Relaxed structures: Sc2ZrGa2

Films of Sc2ZrGa2 were cut with (100) or (101) faces. Each has the bulk's composition, and bare surfaces. Indices refer to the conventional cell of the ordered crystal (P4/mbm). The in-plane lattice was held at the bulk's, and all atoms relaxed.

The (100) surface of Sc2ZrGa2 (P4/mbm), 11.4 Å film, relaxed in r2SCAN:
15
Lattice="7.6255 0 0 0 3.448 0 0 0 23.2776" pbc="T T F"
Sc 6.281 0 6.506
Ga 0.959 1.724 6.914
Zr 3.81 1.724 7.841
Ga 6.645 1.724 8.766
Sc 1.332 0 9.159
Sc 5.154 0 10.302
Ga 2.885 1.724 10.697
Zr 0 1.724 11.639
Ga 4.741 1.724 12.58
Sc 2.472 0 12.976
Sc 6.294 0 14.118
Ga 0.98 1.724 14.512
Zr 3.815 1.724 15.437
Ga 6.667 1.724 16.364
Sc 1.344 0 16.772

The (100) surface of Sc2ZrGa2 (P4/mbm), 11.4 Å film, relaxed in PBEsol:
15
Lattice="7.5851 0 0 0 3.3748 0 0 0 23.2776" pbc="T T F"
Sc 6.205 0 6.527
Ga 0.954 1.687 6.917
Zr 3.802 1.687 7.891
Ga 6.608 1.687 8.767
Sc 1.325 0 9.161
Sc 5.138 0 10.319
Ga 2.871 1.687 10.696
Zr 0 1.687 11.639
Ga 4.714 1.687 12.581
Sc 2.447 0 12.958
Sc 6.26 0 14.117
Ga 0.977 1.687 14.51
Zr 3.784 1.687 15.387
Ga 6.631 1.687 16.361
Sc 1.38 0 16.751

The (101) surface of Sc2ZrGa2 (P4/mbm), 12.3 Å film, relaxed in r2SCAN:
40
Lattice="7.6255 0 0 0 8.3685 0 0 0 24.8556" pbc="T T F"
Sc 5.222 5.853 6.577
Ga 0.997 2.008 6.866
Zr 3.773 2.975 7.109
Ga 6.648 3.638 7.329
Sc 2.584 8.254 7.44
Ga 2.784 5.513 7.809
Sc 6.254 0.916 8.003
Zr 7.607 6.292 8.641
Ga 4.77 7.211 8.919
Sc 1.395 3.467 9.203
Ga 0.969 0.624 9.543
Sc 5.059 4.417 9.517
Zr 3.804 1.528 9.845
Ga 6.662 2.339 10.531
Sc 2.429 6.829 10.539
Sc 6.332 7.928 11.038
Ga 2.868 4.037 11.43
Zr 7.609 5.004 11.516
Ga 4.757 5.863 12.01
Sc 1.358 1.901 12.143
Sc 5.171 3.098 12.713
Ga 0.945 7.503 12.846
Zr 3.796 8.363 13.34
Ga 6.681 0.962 13.425
Sc 2.519 5.438 13.818
Ga 2.849 2.659 14.325
Sc 6.242 6.537 14.317
Zr 7.617 3.47 15.01
Sc 1.246 0.581 15.338
Ga 4.781 4.374 15.313
Sc 5.208 1.531 15.653
Ga 0.957 6.156 15.937
Zr 3.794 7.075 16.214
Sc 2.442 4.082 16.852
Ga 6.596 7.854 17.047
Sc 6.396 5.112 17.415
Ga 2.836 1.36 17.527
Zr 7.586 2.023 17.747
Ga 4.809 2.99 17.989
Sc 1.409 7.514 18.278

The (101) surface of Sc2ZrGa2 (P4/mbm), 12.3 Å film, relaxed in PBEsol:
40
Lattice="7.5851 0 0 0 8.302 0 0 0 24.8556" pbc="T T F"
Sc 5.204 5.762 6.686
Ga 0.991 1.943 6.94
Zr 3.768 2.887 7.209
Ga 6.625 3.557 7.445
Sc 2.585 8.147 7.518
Ga 2.765 5.424 7.891
Sc 6.203 0.84 8.058
Zr 7.556 6.209 8.726
Ga 4.724 7.101 9.03
Sc 1.389 3.409 9.236
Ga 0.956 0.599 9.586
Sc 5.032 4.346 9.559
Zr 3.787 1.491 9.891
Ga 6.636 2.299 10.541
Sc 2.395 6.761 10.584
Sc 6.308 7.858 11.083
Ga 2.857 3.991 11.429
Zr 7.571 4.958 11.514
Ga 4.731 5.816 11.986
Sc 1.355 1.886 12.157
Sc 5.148 3.072 12.698
Ga 0.938 7.445 12.87
Zr 3.778 0 13.342
Ga 6.65 0.968 13.427
Sc 2.516 5.403 13.772
Ga 2.843 2.66 14.315
Sc 6.187 6.5 14.272
Zr 7.58 3.467 14.964
Sc 1.24 0.612 15.296
Ga 4.748 4.359 15.269
Sc 5.181 1.549 15.619
Ga 0.931 6.16 15.825
Zr 3.763 7.051 16.13
Sc 2.41 4.119 16.798
Ga 6.557 7.837 16.964
Sc 6.377 5.114 17.337
Ga 2.833 1.401 17.41
Zr 7.56 2.072 17.647
Ga 4.784 3.016 17.916
Sc 1.411 7.498 18.17
